YMg3Si2 (P6/mmm)

YMg3Si2 was built from LaAg3Si2 (P6/mmm; itself made from LaRu3Si2 by substitution) by replacing La by Y, then replacing Ag by Mg.

How was it computed?
Structure relaxed by PBEsol in the program VASP. Relaxed separately: the machine-learned potential PET-OMat-S.

Computing times, on virtual CPUs of a shared server
Method | k-points | One run
PBEsol (VASP) | 7×7×9 | 46 s on 1 CPU
PET-OMat-S | n/a | under 1 s on 1 CPU
One run is the wall time to compute the 6-atom cell from scratch, at fixed geometry with those k-points, plus any analysis of its bands, orbitals and charges, which differs between methods.

A machine-learned potential finds that this structure, once disturbed, distorts and gains at least 96 meV per atom. The density of states is a broadened average over interpolated bands, and can be 20% or more from the value at the Fermi level itself.

Where are the atoms?
The crystal is hexagonal (P6/mmm). Its primitive cell in extended XYZ format, in Å:
6
Lattice="5.7244 0 0 -2.8622 4.9575 0 0 0 4.2765" pbc="T T T"
Si 0 3.305 0
Si 2.862 1.652 0
Mg -1.431 2.479 2.138
Mg 1.431 2.479 2.138
Mg 2.862 0 2.138
Y 0 0 0

What is known of its stability?
At 0 K, PET-OMat-S finds it unstable, with imaginary vibration in a supercell of 48 atoms (down to 140i cm⁻¹).

What does the calculation predict?
Formation energy (eV/atom): PBEsol gives −0.156, PET-OMat-S gives −0.124
Volume per atom (Å³): PBEsol gives 20.23, PET-OMat-S gives 20.65
Bulk modulus (GPa): PET-OMat-S gives 59
Density of states at E_F (states/eV per atom): PBEsol gives 0.45

It has no band gap in PBEsol, and the states at the Fermi level are mainly Y d and Si p.